Relaxed structures: GeSe

A uniaxial stress strained a sheet of GeSe along a shortest lattice vector. Positive strain is tensile. The atoms and the rest of the lattice relaxed, so that the only stress is the imposed one.

A sheet of GeSe, +3% uniaxial strain along a shortest lattice vector, relaxed in PBEsol (GPAW):
4
Lattice="0 -3.9748 0 4.0601 0 0 0 0 15.7833" pbc="T T F"
Se 3.045 -2.125 6.566
Ge 1.015 -0.337 6.728
Ge 3.045 -2.325 9.055
Se 1.015 -0.137 9.217

A sheet of GeSe, +3% uniaxial strain along a shortest lattice vector, other dimensions held, relaxed in PBEsol (GPAW):
4
Lattice="0 -4.0509 0 4.0601 0 0 0 0 15.7833" pbc="T T F"
Se 3.045 -2.14 6.579
Ge 1.015 -0.369 6.72
Ge 3.045 -2.394 9.063
Se 1.015 -0.115 9.204
